Crystal record: RhAuAg4 (Pmmm)

This crystal was modelled from PtPdAg4 (Pmmm) by replacing Pt by Rh, then replacing Pd by Au.

How was it computed?
We optimised the atoms and lattice with plane-wave PBEsol, keeping the symmetry. For comparison we relaxed it with the hybrid HSE06, the machine-learned potential SevenNet-0 and r2SCAN.

Computing times, on virtual CPUs of a shared AMD EPYC server
Method | k-points | One run
PBEsol | 13×9×5 | 74 s on 1 CPU
r2SCAN | 13×9×5 | 71 s on 1 CPU
HSE06 | 11×7×4 | 63 s on 8 CPUs
SevenNet-0 | n/a | under 1 s on 1 CPU
PBEsol+DMFT (w2dynamics) | 12×8×4 | not given
One run is the wall time to compute the 6-atom cell from scratch, at fixed geometry with those k-points, plus any analysis of its bands, orbitals and charges, which differs between methods. DMFT's k-points and times are for primitive cells, which can have fewer atoms, and one run covers its bands and all the iterations of its loop.

HSE06 tends to make a metal's bands too wide and its moments too large, so a GGA is often nearer to measurement. The density of states is a broadened average over interpolated bands, and can be 20% or more from the value at the Fermi level itself. Bulk RhAuAg4 was computed with parallel spins. At its relaxed geometry under PBEsol, one antiparallel start ends within 15 meV per magnetic atom, so the true order is left open.

What does the calculation predict?
Property | PBEsol | HSE06 | SevenNet-0 | r2SCAN
Formation energy (eV/atom) | 0.112 | 0.080 | 0.113 | 0.088
Spin moment per atom (μB) | 0.07 | 0.16 | n/a | 0.13
Volume per atom (Å³) | 16.15 | 17.06 | 17.50 | 16.74
Bulk modulus (GPa) | 147 | 110 | 101 | 126
Density of states at E_F (states/eV per atom) | 0.61 | 0.26 | n/a | 0.45
Shear modulus (GPa) | 43 | 33 | 15 | 37
Debye temperature from elasticity (K) | 247 | 217 | 148 | 229

It has no band gap in PBEsol, and the states at the Fermi level are mainly Rh d. It has none in HSE06 either. Dynamical mean-field theory (PBEsol+DMFT in w2dynamics; U = 4.5 eV and J = 0.67 eV on Rh d) describes the paramagnet at 600 K. Such results depend on U and J. The paramagnet is a Fermi liquid. It has a mass enhancement of 1.3 and no large unscreened d moment.

What is known of its stability?
At 0 K, PBEsol finds no imaginary vibration at the zone centre, though SevenNet-0 finds a vibration that is very soft or unstable. In PBEsol it is unstable against its elements.

Where are the atoms?
The crystal is orthorhombic (Pmmm). Its primitive cell in POSCAR format:
RhAuAg4
1.0
2.784 0 0
0 4.0504 0
0 0 8.5937
Au Ag Rh
1 4 1
Direct
0 0 0
0 0 0.3394
0 0 0.6606
0.5 0.5 0.1708
0.5 0.5 0.8292
0.5 0.5 0.5